Relaxed structures: Pb4Sn3Se2Te5

In Pb4Sn3Se2Te5, one Pb atom in 12 (site 4 of 4) was replaced by Na, In or Sb. All runs used one cell of 42 atoms, in which the atoms and the lattice relaxed.

Pb4Sn3Se2Te5 (Cm), relaxed in r2SCAN (VASP) (doubtful):
{"group": "Cm", "cell": {"a": 7.855, "b": 4.489, "c": 25.914, "beta": 96.38}, "sites": [["Pb", "2a", 0.1405, 0.5, 0.93], ["Pb", "2a", 0.2114, 0, 0.6458], ["Pb", "2a", 0.4239, 0.5, 0.7788], ["Pb", "2a", 0.4906, 0, 0.4942], ["Se", "2a", 0.0805, 0.5, 0.709], ["Se", "2a", 0.1526, 0, 0.4238], ["Sn", "2a", 0.0583, 0, 0.2205], ["Sn", "2a", 0.2688, 0.5, 0.3644], ["Sn", "2a", 0.3494, 0, 0.077], ["Te", "2a", 0.0094, 0, 0.0029], ["Te", "2a", 0.2217, 0.5, 0.1458], ["Te", "2a", 0.293, 0, 0.8516], ["Te", "2a", 0.3649, 0.5, 0.5669], ["Te", "2a", 0.4352, 0, 0.2893]]}

Pb4Sn3Se2Te5 (Cm), relaxed in vdW-DF3-opt1 (Quantum ESPRESSO):
{"group": "Cm", "cell": {"a": 7.719, "b": 4.462, "c": 25.654, "beta": 95.88}, "sites": [["Pb", "2a", 0.1429, 0.5, 0.9281], ["Pb", "2a", 0.2145, 0, 0.6444], ["Pb", "2a", 0.4255, 0.5, 0.7769], ["Pb", "2a", 0.4967, 0, 0.493], ["Se", "2a", 0.0707, 0.5, 0.7103], ["Se", "2a", 0.1423, 0, 0.4256], ["Sn", "2a", 0.0724, 0, 0.2197], ["Sn", "2a", 0.2867, 0.5, 0.364], ["Sn", "2a", 0.3584, 0, 0.0758], ["Te", "2a", 0.0019, 0, 0.0037], ["Te", "2a", 0.2161, 0.5, 0.1471], ["Te", "2a", 0.2846, 0, 0.8524], ["Te", "2a", 0.3564, 0.5, 0.5681], ["Te", "2a", 0.4308, 0, 0.2911]]}

Pb4Sn3Se2Te5 (Cm), relaxed in r2SCAN+rVV10 (our DFT code):
{"group": "Cm", "cell": {"a": 7.742, "b": 4.469, "c": 25.705, "beta": 95.92}, "sites": [["Pb", "2a", 0.005, 0.5, 0.5069], ["Pb", "2a", 0.0742, 0, 0.2224], ["Pb", "2a", 0.2859, 0.5, 0.3552], ["Pb", "2a", 0.3572, 0, 0.0709], ["Se", "2a", 0.3553, 0.5, 0.5755], ["Se", "2a", 0.427, 0, 0.2903], ["Sn", "2a", 0.1437, 0.5, 0.9235], ["Sn", "2a", 0.2187, 0, 0.6361], ["Sn", "2a", 0.4316, 0.5, 0.7799], ["Te", "2a", 0.0682, 0.5, 0.7096], ["Te", "2a", 0.1416, 0, 0.4327], ["Te", "2a", 0.2132, 0.5, 0.1477], ["Te", "2a", 0.2824, 0, 0.8532], ["Te", "2a", 0.496, 0.5, 0.9962]]}

Pb4Sn3Se2Te5 (Cm), relaxed in HSE06 (our DFT code):
{"group": "Cm", "cell": {"a": 7.847, "b": 4.469, "c": 25.863, "beta": 96.39}, "sites": [["Pb", "2a", 0.1404, 0.5, 0.9297], ["Pb", "2a", 0.2114, 0, 0.6457], ["Pb", "2a", 0.4248, 0.5, 0.7789], ["Pb", "2a", 0.49, 0, 0.4943], ["Se", "2a", 0.0819, 0.5, 0.7096], ["Se", "2a", 0.1538, 0, 0.4243], ["Sn", "2a", 0.0554, 0, 0.2199], ["Sn", "2a", 0.2661, 0.5, 0.364], ["Sn", "2a", 0.3475, 0, 0.0765], ["Te", "2a", 0.0104, 0, 0.0027], ["Te", "2a", 0.2223, 0.5, 0.1456], ["Te", "2a", 0.2945, 0, 0.8521], ["Te", "2a", 0.3659, 0.5, 0.5674], ["Te", "2a", 0.4357, 0, 0.2892]]}

Pb4Sn3Se2Te5 (Cm), relaxed in LDA (CP2K):
{"group": "Cm", "cell": {"a": 7.598, "b": 4.392, "c": 25.227, "beta": 95.93}, "sites": [["Pb", "2a", 0.1431, 0.5, 0.9264], ["Pb", "2a", 0.2156, 0, 0.6445], ["Pb", "2a", 0.4259, 0.5, 0.7758], ["Pb", "2a", 0.4988, 0, 0.4938], ["Se", "2a", 0.0683, 0.5, 0.7107], ["Se", "2a", 0.1407, 0, 0.4276], ["Sn", "2a", 0.0754, 0, 0.2194], ["Sn", "2a", 0.2909, 0.5, 0.3649], ["Sn", "2a", 0.3598, 0, 0.0743], ["Te", "2a", 0.2148, 0.5, 0.147], ["Te", "2a", 0.2822, 0, 0.8518], ["Te", "2a", 0.3548, 0.5, 0.5692], ["Te", "2a", 0.43, 0, 0.2921], ["Te", "2a", 0.4997, 0.5, 0.0026]]}

Na substituting for Pb (site 4 of 4) in Pb4Sn3Se2Te5 (Cm), 1 in 12, relaxed in r2SCAN (our DFT code):
42
Lattice="-0.0106 -7.7554 -0.0003 -6.7005 3.8686 0.0005 2.2351 -1.2904 -25.799" pbc="T T T"
Pb -4.468 -2.585 -23.864
Na -0.005 -2.584 -23.923
Pb -2.236 1.281 -23.864
Te 0 -7.76 -22.039
Te -2.231 -3.888 -22.038
Te -4.469 -0.007 -22.047
Pb -4.441 -5.157 -20.073
Pb -0.005 -5.212 -20.073
Pb -2.257 -1.284 -20.078
Se -4.463 -2.598 -18.367
Se -2.223 1.283 -18.367
Se 0.005 -2.59 -18.343
Pb -2.215 -3.856 -16.627
Pb -4.485 0.002 -16.625
Pb -0.009 -0.034 -16.627
Te -4.468 -5.181 -14.663
Te 0.002 -5.177 -14.663
Te -2.226 -1.302 -14.693
Pb -4.479 -2.585 -12.697
Pb -0.004 -2.585 -12.707
Pb -2.241 1.291 -12.697
Se 0.047 -7.729 -10.998
Se -2.235 -3.944 -10.997
Se -4.496 0.009 -10.995
Sn -4.493 -5.161 -9.337
Sn -0.028 -5.165 -9.337
Sn -2.26 -1.282 -9.313
Te -4.453 -2.585 -7.531
Te -0.017 -2.577 -7.53
Te -2.228 1.268 -7.531
Sn -2.253 -3.851 -5.603
Sn -4.475 -0.004 -5.598
Sn -0.032 -0.005 -5.603
Te -2.235 -1.297 -3.851
Te -4.469 -5.174 -3.843
Te -0.005 -5.179 -3.843
Sn -2.251 -6.432 -1.878
Sn -4.507 -2.602 -1.877
Sn 0.009 -2.592 -1.877
Te -2.23 -3.862 -0.153
Te -4.457 -0.014 -0.156
Te -0.011 -0.019 -0.153

Na substituting for Pb (site 4 of 4) in Pb4Sn3Se2Te5 (Cm), 1 in 12, relaxed in PBEsol (our DFT code):
42
Lattice="-0.0187 -7.6597 0.0033 -6.6055 3.8137 -0.0065 2.1831 -1.2604 -25.4485" pbc="T T T"
Pb -4.425 -2.548 -23.6
Na -0.028 -2.541 -23.602
Pb -2.22 1.271 -23.6
Te -2.228 -3.826 -21.726
Te -4.43 0.001 -21.737
Te -0.015 0.007 -21.726
Pb -4.409 -5.099 -19.825
Pb -0.022 -5.127 -19.822
Pb -2.234 -1.267 -19.83
Se -2.235 -6.374 -18.091
Se -4.436 -2.559 -18.094
Se -0.019 -2.546 -18.086
Pb -2.206 -3.815 -16.425
Pb -4.429 0 -16.432
Pb -0.013 -0.018 -16.425
Te -4.434 -5.107 -14.453
Te -0.027 -5.101 -14.45
Te -2.222 -1.274 -14.461
Pb -4.422 -2.559 -12.543
Pb -0.012 -2.55 -12.544
Pb -2.209 1.274 -12.543
Se -0.017 -7.638 -10.816
Se -2.232 -3.848 -10.82
Se -4.431 0.002 -10.819
Sn -4.422 -5.113 -9.226
Sn -0.016 -5.109 -9.222
Sn -2.216 -1.277 -9.229
Te -4.418 -2.558 -7.408
Te -0.022 -2.544 -7.405
Te -2.208 1.27 -7.408
Sn -2.215 -3.817 -5.545
Sn -4.407 -0.012 -5.547
Sn -0.017 -0.008 -5.545
Te -4.423 -5.111 -3.762
Te -0.018 -5.109 -3.759
Te -2.215 -1.278 -3.768
Sn -2.22 -6.363 -1.876
Sn -4.438 -2.578 -1.88
Sn 0.004 -2.559 -1.877
Te -2.21 -3.819 -0.125
Te -4.409 -0.011 -0.132
Te -0.012 -0.012 -0.125

Na substituting for Pb (site 4 of 4) in Pb4Sn3Se2Te5 (Cm), 1 in 12, relaxed in vdW-DF3-opt1 (Quantum ESPRESSO):
42
Lattice="-0.0168 -7.6976 0.0029 -6.6411 3.8343 -0.0058 2.197 -1.2684 -25.5644" pbc="T T T"
Pb -4.446 -2.562 -23.691
Na -0.026 -2.554 -23.704
Pb -2.229 1.277 -23.691
Te -2.226 -3.839 -21.828
Te -4.461 0.007 -21.838
Te -0.013 -0.006 -21.828
Pb -0.019 -5.161 -19.911
Pb -4.423 -5.12 -19.913
Pb -2.252 -1.269 -19.92
Se -2.242 -6.407 -18.178
Se -4.455 -2.572 -18.181
Se -0.016 -2.56 -18.179
Pb -2.212 -3.833 -16.504
Pb -4.456 0.003 -16.509
Pb -0.012 -0.021 -16.504
Te -4.452 -5.133 -14.532
Te -0.023 -5.129 -14.529
Te -2.231 -1.281 -14.54
Pb -4.444 -2.57 -12.609
Pb -0.012 -2.562 -12.613
Pb -2.222 1.28 -12.609
Se -0.01 -7.677 -10.886
Se -2.239 -3.87 -10.888
Se -4.453 0.002 -10.888
Sn -4.446 -5.136 -9.269
Sn -0.017 -5.133 -9.266
Sn -2.229 -1.282 -9.275
Te -4.439 -2.57 -7.447
Te -0.02 -2.558 -7.444
Te -2.218 1.276 -7.447
Sn -2.227 -3.833 -5.563
Sn -4.429 -0.012 -5.565
Sn -0.019 -0.008 -5.563
Te -4.444 -5.136 -3.776
Te -0.016 -5.135 -3.774
Te -2.226 -1.284 -3.777
Sn -2.23 -6.389 -1.866
Sn -4.465 -2.591 -1.869
Sn 0.009 -2.574 -1.868
Te -2.22 -3.827 -0.106
Te -4.423 -0.015 -0.113
Te -0.021 -0.018 -0.106

Na substituting for Pb (site 4 of 4) in Pb4Sn3Se2Te5 (Cm), 1 in 12, relaxed in LDA (CP2K):
42
Lattice="-0.017 -7.5708 0.0015 -6.5309 3.7706 -0.003 2.1683 -1.2519 -25.1693" pbc="T T T"
Pb -4.367 -2.52 -23.295
Na -0.029 -2.51 -23.287
Pb -2.19 1.252 -23.295
Te -0.025 -7.565 -21.457
Te -2.198 -3.786 -21.458
Te -4.37 -0.004 -21.468
Pb -0.014 -5.074 -19.582
Pb -4.349 -5.041 -19.583
Pb -2.208 -1.252 -19.588
Se -2.2 -6.3 -17.901
Se -4.38 -2.535 -17.902
Se -0.01 -2.521 -17.89
Pb -2.168 -3.772 -16.252
Pb -4.374 -0.001 -16.259
Pb -0.005 -0.027 -16.252
Te -4.373 -5.05 -14.331
Te -0.018 -5.049 -14.329
Te -2.192 -1.262 -14.334
Pb -4.364 -2.533 -12.439
Pb -0.003 -2.525 -12.448
Pb -2.176 1.256 -12.439
Se -0.01 -7.556 -10.762
Se -2.198 -3.804 -10.764
Se -4.372 -0.003 -10.76
Sn -4.366 -5.056 -9.162
Sn -0.01 -5.052 -9.161
Sn -2.187 -1.264 -9.161
Te -4.364 -2.532 -7.352
Te -0.014 -2.519 -7.351
Te -2.178 1.255 -7.352
Sn -2.185 -3.766 -5.481
Sn -4.352 -0.014 -5.481
Sn -0.02 -0.015 -5.481
Te -4.37 -5.054 -3.707
Te -0.014 -5.05 -3.706
Te -2.187 -1.264 -3.711
Sn -2.194 -6.282 -1.816
Sn -4.393 -2.55 -1.818
Sn 0.008 -2.531 -1.809
Te -2.191 -3.779 -0.067
Te -4.355 -0.013 -0.072
Te -0.011 -0.004 -0.067

In substituting for Pb (site 4 of 4) in Pb4Sn3Se2Te5 (Cm), 1 in 12, relaxed in r2SCAN (our DFT code):
42
Lattice="-0.0041 -7.7686 -0.0021 -6.7216 3.8807 0.0042 2.2524 -1.3004 -25.6994" pbc="T T T"
Pb -2.229 -6.48 -23.857
Pb -4.472 -2.602 -23.855
In 0.014 -2.599 -23.9
Te -2.199 -3.865 -21.957
Te 0.005 -0.049 -21.957
Te -4.516 0.017 -21.949
Pb -4.451 -5.18 -20.018
Pb 0.013 -5.209 -20.02
Pb -2.25 -1.291 -20.029
Se -4.483 -2.591 -18.271
Se 0.002 -2.592 -18.278
Se -2.241 1.292 -18.271
Pb -2.225 -3.895 -16.58
Pb -4.479 -0.004 -16.58
Pb 0.018 -0.011 -16.58
Te -4.482 -5.182 -14.602
Te -0.001 -5.182 -14.604
Te -2.243 -1.296 -14.596
Pb -4.469 -2.597 -12.667
Pb 0.01 -2.596 -12.671
Pb -2.228 1.283 -12.667
Se -2.24 -3.871 -10.916
Se -4.479 -0.005 -10.919
Se -0.011 -0.011 -10.916
Sn 0.008 -5.181 -9.328
Sn -2.224 -1.306 -9.317
Sn -4.474 2.579 -9.324
Te -2.245 -6.465 -7.454
Te -4.493 -2.597 -7.452
Te 0.002 -2.592 -7.456
Sn -2.24 -3.881 -5.609
Sn -4.465 -0.013 -5.6
Sn -0.003 -0.005 -5.609
Te -0.002 -5.173 -3.77
Te -2.246 -1.293 -3.764
Te -4.486 2.583 -3.766
Sn -2.239 -6.448 -1.908
Sn -4.504 -2.611 -1.906
Sn 0.033 -2.609 -1.894
Te -2.25 -3.861 -0.092
Te -4.464 -0.013 -0.09
Te -0.025 -0.006 -0.092

In substituting for Pb (site 4 of 4) in Pb4Sn3Se2Te5 (Cm), 1 in 12, relaxed in PBEsol (our DFT code):
42
Lattice="-0.0053 -7.6697 -0.0032 -6.6343 3.8303 0.0064 2.2298 -1.2874 -25.3616" pbc="T T T"
In 0.015 -2.566 -23.57
Pb -2.199 -6.399 -23.544
Pb -4.412 -2.572 -23.541
Te -2.15 -3.817 -21.673
Te 0.015 -0.066 -21.673
Te -4.457 0.015 -21.66
Pb -2.226 -1.272 -19.757
Pb -4.391 -5.112 -19.745
Pb 0.011 -5.147 -19.748
Se -4.412 -2.563 -18.027
Se 0.013 -2.565 -18.05
Se -2.201 1.266 -18.027
Pb -2.195 -3.841 -16.366
Pb -4.422 -0.005 -16.362
Pb 0.014 -0.015 -16.366
Te -4.413 -5.12 -14.408
Te 0.007 -5.124 -14.411
Te -2.205 -1.284 -14.409
Pb -4.414 -2.566 -12.494
Pb 0.011 -2.564 -12.507
Pb -2.2 1.269 -12.494
Se -2.203 -3.837 -10.771
Se -4.415 -0.009 -10.772
Se 0.006 -0.01 -10.771
Sn 0.002 -5.116 -9.222
Sn -2.206 -1.284 -9.203
Sn -4.418 2.55 -9.215
Te -2.21 -6.387 -7.361
Te -4.428 -2.569 -7.357
Te 0.006 -2.561 -7.358
Sn -2.214 -3.826 -5.542
Sn -4.412 -0.01 -5.534
Sn -0.008 -0.006 -5.542
Te 0.004 -5.109 -3.719
Te -2.213 -1.28 -3.702
Te -4.423 2.545 -3.713
Sn -2.215 -6.364 -1.886
Sn -4.45 -2.576 -1.883
Sn 0.029 -2.574 -1.871
Te -2.217 -3.796 -0.074
Te -4.391 -0.023 -0.077
Te -0.036 -0.018 -0.074

In substituting for Pb (site 4 of 4) in Pb4Sn3Se2Te5 (Cm), 1 in 12, relaxed in vdW-DF3-opt1 (Quantum ESPRESSO):
42
Lattice="-0.0058 -7.7086 -0.0025 -6.667 3.8492 0.005 2.2365 -1.2913 -25.4991" pbc="T T T"
Pb -2.214 -6.431 -23.659
Pb -4.437 -2.583 -23.656
In 0.014 -2.579 -23.697
Te -2.174 -3.84 -21.776
Te 0.012 -0.053 -21.776
Te -4.476 0.014 -21.768
Pb 0.009 -5.173 -19.853
Pb -4.415 -5.137 -19.851
Pb -2.237 -1.279 -19.862
Se -4.438 -2.575 -18.126
Se 0.008 -2.575 -18.141
Se -2.216 1.275 -18.126
Pb -2.209 -3.862 -16.455
Pb -4.446 -0.004 -16.453
Pb 0.014 -0.012 -16.455
Te -4.439 -5.146 -14.495
Te 0.005 -5.147 -14.498
Te -2.219 -1.289 -14.493
Pb -4.439 -2.578 -12.572
Pb 0.006 -2.574 -12.582
Pb -2.213 1.277 -12.572
Se -2.213 -3.85 -10.847
Se -4.436 -0.01 -10.849
Se 0.001 -0.014 -10.847
Sn -0.002 -5.137 -9.272
Sn -2.22 -1.289 -9.255
Sn -4.445 2.564 -9.267
Te -2.223 -6.419 -7.406
Te -4.452 -2.581 -7.403
Te 0.008 -2.576 -7.406
Sn -2.228 -3.847 -5.566
Sn -4.437 -0.009 -5.561
Sn -0.009 -0.003 -5.566
Te 0.003 -5.136 -3.74
Te -2.223 -1.287 -3.728
Te -4.444 2.559 -3.735
Sn -2.227 -6.397 -1.885
Sn -4.473 -2.589 -1.883
Sn 0.026 -2.586 -1.871
Te -2.229 -3.831 -0.075
Te -4.421 -0.018 -0.074
Te -0.023 -0.01 -0.075

In substituting for Pb (site 4 of 4) in Pb4Sn3Se2Te5 (Cm), 1 in 12, relaxed in HSE06 (our DFT code):
42
Lattice="-0.0005 -7.7561 0.001 -6.7162 3.8776 -0.0021 2.2328 -1.2891 -25.6075" pbc="T T T"
Pb -4.482 -2.582 -23.763
In -0.005 -2.583 -23.82
Pb -2.244 1.294 -23.763
Te -2.212 -3.85 -21.886
Te -4.528 0.029 -21.885
Te -0.011 -0.038 -21.886
Pb -0.008 -5.205 -19.952
Pb -4.452 -5.148 -19.953
Pb -2.276 -1.272 -19.954
Se -4.491 -2.578 -18.216
Se -0.013 -2.578 -18.228
Se -2.252 1.3 -18.216
Pb -2.226 -3.867 -16.519
Pb -4.494 0.009 -16.519
Pb -0.004 -0.017 -16.519
Te -4.489 -5.163 -14.555
Te -0.013 -5.166 -14.554
Te -2.253 -1.285 -14.56
Pb -2.234 -6.465 -12.616
Pb -4.474 -2.59 -12.617
Pb 0.002 -2.587 -12.625
Se -0.004 -7.739 -10.887
Se -2.256 -3.884 -10.888
Se -4.502 0.014 -10.888
Sn 0.019 -5.18 -9.284
Sn -2.221 -1.303 -9.269
Sn -4.46 2.573 -9.286
Te -4.483 -2.58 -7.429
Te -0.012 -2.578 -7.428
Te -2.246 1.294 -7.429
Sn -2.225 -3.86 -5.573
Sn -4.439 -0.023 -5.579
Sn -0.009 -0.021 -5.573
Te -0.008 -5.166 -3.756
Te -2.245 -1.29 -3.756
Te -4.485 2.59 -3.759
Sn -2.228 -6.421 -1.89
Sn -4.509 -2.616 -1.891
Sn 0.049 -2.614 -1.886
Te -2.245 -3.866 -0.104
Te -4.476 -0.002 -0.102
Te -0.014 -0.001 -0.104

In substituting for Pb (site 4 of 4) in Pb4Sn3Se2Te5 (Cm), 1 in 12, relaxed in LDA (CP2K):
42
Lattice="-0.0085 -7.5746 -0.003 -6.5469 3.7799 0.006 2.1993 -1.2698 -25.1693" pbc="T T T"
Pb -2.175 -6.321 -23.308
Pb -4.357 -2.54 -23.305
In 0.016 -2.535 -23.342
Te -2.145 -3.784 -21.46
Te -4.383 0.004 -21.458
Te 0.017 -0.04 -21.46
Pb 0.01 -5.092 -19.574
Pb -4.329 -5.047 -19.571
Pb -2.199 -1.257 -19.58
Se -4.354 -2.534 -17.891
Se 0.009 -2.531 -17.902
Se -2.17 1.248 -17.891
Pb -2.166 -3.795 -16.245
Pb -4.369 -0.004 -16.243
Pb 0.016 -0.017 -16.245
Te -4.358 -5.062 -14.333
Te 0.008 -5.059 -14.336
Te -2.178 -1.269 -14.331
Pb -2.18 -6.318 -12.434
Pb -4.362 -2.537 -12.431
Pb 0.004 -2.529 -12.446
Se -2.172 -3.788 -10.76
Se -4.356 -0.012 -10.759
Se 0.006 -0.015 -10.76
Sn -0.005 -5.049 -9.174
Sn -2.186 -1.265 -9.155
Sn -4.365 2.519 -9.168
Te -2.187 -6.314 -7.341
Te -4.369 -2.534 -7.338
Te 0.009 -2.531 -7.344
Sn -2.191 -3.778 -5.49
Sn -4.361 -0.009 -5.486
Sn -0.012 -0.003 -5.49
Te -0.001 -5.05 -3.691
Te -2.181 -1.267 -3.688
Te -4.362 2.516 -3.685
Sn -2.193 -6.281 -1.827
Sn -4.401 -2.545 -1.824
Sn 0.023 -2.54 -1.82
Te -2.19 -3.778 -0.055
Te -0.011 -0.004 -0.055
Te -4.349 -0.016 -0.047

Sb substituting for Pb (site 4 of 4) in Pb4Sn3Se2Te5 (Cm), 1 in 12, relaxed in r2SCAN (our DFT code) (doubtful):
42
Lattice="0.0125 -7.7191 -0.0186 -6.7037 3.8704 0.0373 2.3412 -1.3517 -26.1066" pbc="T T T"
Te -2.046 -1.389 -26.071
Sb 0.09 -2.623 -24.378
Pb -4.36 -2.624 -24.21
Pb -2.134 1.232 -24.21
Te -2.102 -3.877 -22.264
Te 0.081 -0.097 -22.264
Te -4.443 -0.006 -22.271
Pb 0.095 -5.22 -20.368
Pb -4.349 -5.177 -20.35
Pb -2.164 -1.321 -20.338
Se -4.395 -2.604 -18.508
Se 0.054 -2.602 -18.521
Se -2.169 1.252 -18.508
Pb -2.14 -3.891 -16.874
Pb 0.073 -0.057 -16.874
Pb -4.389 -0.037 -16.86
Te 0.059 -5.169 -14.796
Te -2.18 -1.312 -14.792
Te -4.424 2.548 -14.758
Pb -2.149 -6.464 -12.926
Pb -4.394 -2.612 -12.908
Pb 0.07 -2.611 -12.936
Se 0.054 -7.72 -11.044
Se -2.205 -3.891 -11.026
Se -4.433 -0.011 -11.002
Sn -4.37 -5.176 -9.527
Sn 0.084 -5.203 -9.546
Sn -2.179 -1.313 -9.494
Te -4.428 -2.569 -7.509
Te 0.017 -2.581 -7.509
Te -2.215 1.264 -7.509
Sn -2.177 -3.869 -5.754
Sn -4.431 -0.012 -5.778
Sn 0.036 -0.036 -5.754
Te -4.456 -5.138 -3.751
Te 0.008 -5.147 -3.77
Te -2.21 -1.295 -3.751
Sn 0.008 -2.575 -2.051
Sn -2.196 -6.409 -2.006
Sn -4.465 -2.599 -1.987
Te -2.241 -3.787 -0.021
Te -0.067 -0.022 -0.021

Sb substituting for Pb (site 4 of 4) in Pb4Sn3Se2Te5 (Cm), 1 in 12, relaxed in PBEsol (our DFT code):
42
Lattice="0.0141 -7.6138 -0.0176 -6.615 3.8191 0.0353 2.3061 -1.3314 -25.6916" pbc="T T T"
Sb 0.094 -2.59 -23.881
Pb -4.307 -2.584 -23.833
Pb -2.111 1.219 -23.833
Te -2.04 -3.815 -21.972
Te 0.089 -0.129 -21.972
Te -4.39 -0.001 -21.968
Pb -4.306 -5.102 -19.966
Pb 0.084 -5.137 -19.984
Pb -2.139 -1.3 -19.956
Se -2.118 -6.381 -18.276
Se -4.33 -2.573 -18.258
Se 0.07 -2.576 -18.295
Pb -2.127 -3.835 -16.551
Pb 0.062 -0.043 -16.551
Pb -4.344 -0.027 -16.528
Te -4.34 -5.098 -14.577
Te 0.064 -5.109 -14.594
Te -2.146 -1.296 -14.583
Pb 0.055 -2.567 -12.663
Pb -4.351 -2.558 -12.641
Pb -2.156 1.245 -12.641
Se 0.057 -7.637 -10.91
Se -2.154 -3.828 -10.893
Se -4.365 -0.015 -10.874
Sn -4.352 -5.089 -9.329
Sn 0.05 -5.103 -9.346
Sn -2.163 -1.286 -9.32
Te 0.031 -2.553 -7.443
Te -4.369 -2.545 -7.431
Te -2.176 1.253 -7.431
Sn -2.169 -3.815 -5.634
Sn -4.381 -0.006 -5.627
Sn 0.024 -0.017 -5.634
Te 0.025 -5.084 -3.765
Te -2.179 -1.277 -3.728
Te -4.396 2.536 -3.73
Sn 0.023 -2.549 -1.955
Sn -2.178 -6.324 -1.949
Sn -4.408 -2.549 -1.931
Te -2.195 -3.736 -0.065
Te -0.057 -0.034 -0.065
Te -4.334 -0.033 -0.033

Sb substituting for Pb (site 4 of 4) in Pb4Sn3Se2Te5 (Cm), 1 in 12, relaxed in vdW-DF3-opt1 (Quantum ESPRESSO):
42
Lattice="0.0132 -7.6549 -0.0173 -6.6492 3.8389 0.0345 2.3153 -1.3367 -25.8092" pbc="T T T"
Sb 0.09 -2.601 -23.985
Pb -4.332 -2.597 -23.932
Pb -2.124 1.227 -23.932
Te -2.061 -3.838 -22.058
Te 0.085 -0.12 -22.058
Te -4.411 -0.002 -22.056
Pb 0.082 -5.164 -20.072
Pb -4.33 -5.129 -20.055
Pb -2.154 -1.306 -20.046
Se -2.133 -6.414 -18.359
Se 0.067 -2.588 -18.372
Se -4.356 -2.585 -18.342
Pb -2.138 -3.854 -16.63
Pb -4.369 -0.026 -16.609
Pb 0.061 -0.045 -16.63
Te 0.062 -5.134 -14.668
Te -2.159 -1.302 -14.659
Te -4.379 2.529 -14.633
Pb -2.154 -6.403 -12.725
Pb -4.375 -2.573 -12.708
Pb 0.054 -2.58 -12.738
Se 0.056 -7.674 -10.976
Se -2.17 -3.851 -10.959
Se -4.388 -0.016 -10.94
Sn -4.373 -5.116 -9.379
Sn 0.05 -5.134 -9.397
Sn -2.177 -1.292 -9.368
Te -4.392 -2.557 -7.47
Te 0.03 -2.566 -7.479
Te -2.189 1.259 -7.47
Sn -2.179 -3.834 -5.661
Sn -4.405 -0.006 -5.656
Sn 0.023 -0.02 -5.661
Te 0.023 -5.11 -3.776
Te -2.19 -1.285 -3.743
Te -4.419 2.55 -3.742
Sn -2.189 -6.358 -1.952
Sn 0.021 -2.561 -1.961
Sn -4.431 -2.565 -1.935
Te -2.208 -3.762 -0.054
Te -0.053 -0.03 -0.054
Te -4.36 -0.032 -0.02

Sb substituting for Pb (site 4 of 4) in Pb4Sn3Se2Te5 (Cm), 1 in 12, relaxed in r2SCAN+rVV10 (our DFT code):
42
Lattice="0.0106 -7.6713 -0.0164 -6.6595 3.8449 0.0329 2.3139 -1.3359 -25.8594" pbc="T T T"
Sb 0.083 -2.603 -24.082
Pb -2.122 -6.439 -24
Pb -4.346 -2.602 -23.983
Te -2.078 -3.847 -22.09
Te 0.08 -0.11 -22.09
Te -4.425 0 -22.1
Pb 0.078 -5.178 -20.134
Pb -4.339 -5.137 -20.117
Pb -2.16 -1.308 -20.103
Se -2.142 -6.427 -18.381
Se -4.367 -2.591 -18.365
Se 0.056 -2.587 -18.389
Pb -2.144 -3.86 -16.675
Pb -4.378 -0.027 -16.654
Pb 0.058 -0.045 -16.675
Te 0.058 -5.141 -14.679
Te -2.166 -1.304 -14.674
Te -4.391 2.532 -14.646
Pb -2.159 -6.416 -12.759
Pb 0.052 -2.585 -12.766
Pb -4.385 -2.581 -12.743
Se 0.055 -7.685 -10.971
Se -2.178 -3.864 -10.955
Se -4.398 -0.016 -10.936
Sn -4.382 -5.127 -9.402
Sn 0.047 -5.145 -9.419
Sn -2.187 -1.292 -9.385
Te -4.399 -2.562 -7.47
Te 0.026 -2.57 -7.477
Te -2.194 1.258 -7.47
Sn -2.186 -3.84 -5.679
Sn -4.419 -0.004 -5.685
Sn 0.02 -0.019 -5.679
Te 0.02 -5.122 -3.773
Te -2.19 -1.29 -3.744
Te -4.426 2.556 -3.74
Sn -2.194 -6.37 -1.969
Sn -4.442 -2.574 -1.952
Sn 0.012 -2.562 -1.99
Te -2.212 -3.772 -0.057
Te -0.052 -0.03 -0.057
Te -4.357 -0.039 -0.013

Sb substituting for Pb (site 4 of 4) in Pb4Sn3Se2Te5 (Cm), 1 in 12, relaxed in HSE06 (our DFT code):
42
Lattice="0.0076 -7.7353 -0.0057 -6.7104 3.8743 0.0114 2.2689 -1.3099 -25.8704" pbc="T T T"
Te 0.033 -5.072 -25.858
Te 2.177 -1.358 -25.858
Te -2.117 -1.355 -25.848
Sb 0.024 -2.591 -24.176
Pb -4.44 -2.591 -23.997
Pb -2.208 1.275 -23.997
Te -2.154 -3.845 -22.079
Te 0.021 -0.077 -22.079
Te -4.507 0.025 -22.075
Pb -4.421 -5.156 -20.178
Pb 0.031 -5.194 -20.183
Pb -2.228 -1.29 -20.174
Se 0.017 -2.587 -18.377
Se -4.453 -2.581 -18.347
Se -2.223 1.281 -18.347
Pb -2.2 -3.874 -16.738
Pb -4.453 -0.006 -16.733
Pb 0.023 -0.023 -16.738
Te 0.017 -5.163 -14.665
Te -2.222 -1.294 -14.661
Te -4.462 2.576 -14.653
Pb -4.445 -2.587 -12.814
Pb 0.027 -2.593 -12.822
Pb -2.214 1.277 -12.814
Se 0.013 -7.736 -10.931
Se -2.229 -3.87 -10.925
Se -4.46 -0.002 -10.921
Sn -2.205 -1.304 -9.465
Sn -4.433 -5.169 -9.442
Sn 0.036 -5.177 -9.448
Te -2.223 -6.445 -7.444
Te -4.464 -2.579 -7.438
Te 0.011 -2.583 -7.44
Sn 0.035 -7.74 -5.728
Sn -2.214 -3.886 -5.722
Sn -4.465 0.001 -5.722
Te 0.007 -5.158 -3.737
Te -2.234 -1.287 -3.666
Te -4.472 2.582 -3.725
Sn -2.22 -6.432 -1.998
Sn -4.475 -2.588 -1.992
Sn 0.01 -2.583 -2.008
